Monoclinic MgCdZn2Sn2O8 from first principles

This crystal was modelled from MgZnSnO4 (Imma; itself made from Mg2SiO4 by substitution) by replacing 50% of the Mg by Cd in an ordered pattern.

Structure relaxed by PBEsol in the program GPAW. Also run on that structure: the hybrid HSE06@PBE (GPAW) and mBJ (VASP). Relaxed separately: the machine-learned potential SevenNet-l3i5.

Computing times, on virtual CPUs of a shared server
Method | k-points | One run
PBEsol (GPAW) | 6×6×6 | 13 min on 8 CPUs
mBJ (VASP) | 6×6×6 | not given
HSE06@PBE (GPAW) | 3×3×3 | 7.8 min on 6 CPUs
SevenNet-l3i5 | n/a | under 1 s on 1 CPU
One run is the wall time to compute the 14-atom cell from scratch, at fixed geometry with those k-points, plus any analysis of its bands, orbitals and charges, which differs between methods.

The crystal is monoclinic (C2/m). Its primitive cell in fractional coordinates:
a, b, c = 6.182, 6.199, 6.199 Å; α, β, γ = 119.85°, 119.76°, 90.41°
O 0.7769 0.2687 0.0246
O 0.2411 0.7459 0.4952
O 0.7769 0.7524 0.5082
O 0.7794 0.7556 0.0237
O 0.2231 0.7313 0.9754
O 0.7589 0.2541 0.5048
O 0.2231 0.2476 0.4918
O 0.2206 0.2444 0.9763
Cd 0.5 0.5 0
Mg 0 0.5 0.5
Zn 0 0 0.5
Zn 0 0.5 0
Sn 0.3648 0.1211 0.2436
Sn 0.6352 0.8789 0.7564

Mg has 6 O at 2.09 to 2.15 Å; Zn has 6 O at 2.09 to 2.18 Å; Cd has 6 O at 2.23 to 2.24 Å.

Property | Method and value
Band gap (eV) | PBEsol gives 0.50, HSE06@PBE gives 2.14, mBJ gives 2.33
Formation energy (eV/atom) | PBEsol gives −1.614, SevenNet-l3i5 gives −1.548
Volume per atom (Å³) | PBEsol gives 12.02, SevenNet-l3i5 gives 12.58
Bulk modulus (GPa) | SevenNet-l3i5 gives 135
Harmonic-mean electron mass (m_e) | PBEsol gives 0.188

In PBEsol the gap is direct; the valence edge is mainly O p.

At 0 K, SevenNet-l3i5 finds no imaginary vibration at the zone centre. Its PBEsol energy of mixing from MgZnSnO4 and CdZnSnO4 in the Imma structure is +10 meV/atom.